LiCdVO4 (P4322)

The starting structure is that of LiZnNbO4 (P4322), with Nb replaced by V, and Zn replaced by Cd.

VASP relaxed the atoms and the lattice in PBE+U, with PBE PAW potentials (Li_sv, O, V_pv, Cd), a 520 eV cutoff, Gaussian smearing of 0.05 eV, U = 3.25 eV on V d and 4×4×3 k-points along the computed cell's own vectors. r2SCAN was run once at that geometry, with no U, from the same starting spins. The spins are collinear and spin–orbit coupling is left out, so no moment has an orbital part. An atom's moment is the part within a sphere round it, so the atoms' moments needn't add up to the cell's.

Computing times, on virtual CPUs of a shared Intel Xeon server
Method | k-points | Work | Runs | Total CPU time
PBE+U (VASP) | 4×4×3 | 1 cell of 28 atoms, relaxed | 4 | 2 h
r2SCAN (VASP) | 4×4×3 | 1 cell of 28 atoms, fixed geometry | 1 | 50 min
A total includes any relaxation, mostly from another method's geometry, and further runs for band edges, spin states, other properties or references, whose cells and meshes can differ.

The PBE+U formation energy is against the pure elements, each relaxed by the same method but with no U on V. It includes the fitted corrections of Wang et al. (2021) that the Materials Project uses: −0.687 eV for each O and −1.700 eV for each V. In a test on known compounds, such values lay typically 0.05 eV per atom from measured enthalpies, and over 0.18 in one case of ten. It doesn't show whether the crystal is stable against other compounds.

The crystal is tetragonal, P4322 (No. 95), with a = 6.221 Å, c = 8.656 Å. These and the sites are of the conventional cell, and the computed one has 28 atoms.

Element | Site | Position | Spin moment in PBE+U (μB) | Spin moment in r2SCAN (μB)
Li | 4a | 0, 0.2575, 0 | 0.00 | 0.00
O | 8d | 0.2772, 0.4852, 0.0327 | 0.00 | 0.00
O | 8d | 0.0600, 0.2751, 0.2553 | 0.00 | 0.00
V | 4b | 1/2, 0.2359, 0 | 0.00 | 0.00
Cd | 4c | 0.2482, 0.2482, 0.6250 | 0.00 | 0.00

Property | Method and value
Net spin moment of the 28-atom cell | PBE+U gives 0.00 μB, r2SCAN gives 0.00 μB
Formation energy | PBE+U gives −2.109 eV/atom
Volume | PBE+U gives 11.96 Å³ per atom

In PBE+U the state given has no atom with a moment of 0.1 μB or more, and a gap at the computed k-points. Its spins started with sizes of 3 μB on V. The crystal was first relaxed from a start with parallel spins, and two other patterns of signs were then tried at that geometry. Both ended with much the same moments as the first. An order that wasn't tried may lie lower. The relaxation kept the symmetry of the atoms and their starting spins. Any distortions of under 0.02 Å were then averaged out.